Relaxed structures: ScCu2InO4

The amount of Mg in ScCu2InO4 was varied, by putting it in place of one Cu atom in cells of 32 and 16 atoms. In each cell the atoms and the lattice relaxed.

ScCu2InO4 (P-3m1), relaxed in PBE (Quantum ESPRESSO):
{"group": "P-3m1", "cell": {"a": 3.289, "c": 11.559}, "sites": [["Cu", "2d", "1/3", "2/3", 0.255], ["In", "1a", 0, 0, 0], ["O", "2d", "1/3", "2/3", 0.0946], ["O", "2d", "1/3", "2/3", 0.4137], ["Sc", "1b", 0, 0, 0.5]]}

Mg substituting for Cu in ScCu2InO4 (P-3m1), 12.5% Mg, spin-polarized, relaxed in PBE (Quantum ESPRESSO):
{"group": "P3m1", "cell": {"a": 6.593, "c": 11.672}, "sites": [["Cu", "1b", "1/3", "2/3", 0.2557], ["Cu", "3d", 0.0084, 0.5042, 0.744], ["Cu", "3d", 0.3412, 0.1706, 0.2556], ["In", "1c", "2/3", "1/3", 0.9979], ["In", "3d", 0.167, 0.334, 0.004], ["Mg", "1a", 0, 0, 0.7472], ["O", "1a", 0, 0, 0.5845], ["O", "1a", 0, 0, 0.9088], ["O", "1b", "1/3", "2/3", 0.0974], ["O", "1b", "1/3", "2/3", 0.4134], ["O", "3d", 0.0022, 0.5011, 0.5858], ["O", "3d", 0.0025, 0.5013, 0.9027], ["O", "3d", 0.3356, 0.1678, 0.4142], ["O", "3d", 0.3369, 0.1684, 0.0967], ["Sc", "1c", "2/3", "1/3", 0.5012], ["Sc", "3d", 0.1669, 0.3338, 0.495]]}

Mg substituting for Cu in ScCu2InO4 (P-3m1), 25% Mg, relaxed in PBE (Quantum ESPRESSO):
16
Lattice="3.2971 0 0 -1.6485 2.8554 0 0 0 23.435" pbc="T T T"
O 0 1.904 1.055
Cu 0 1.904 2.906
O 0 1.904 4.746
Sc 0 0 5.719
O 1.649 0.952 6.77
Mg 1.649 0.952 8.743
O 1.649 0.952 10.719
In 0 0 11.845
O 0 1.904 12.931
Cu 0 1.904 14.787
O 0 1.904 16.621
Sc 0 0 17.615
O 1.649 0.952 18.609
Cu 1.649 0.952 20.444
O 1.649 0.952 22.301
In 0 0 23.388
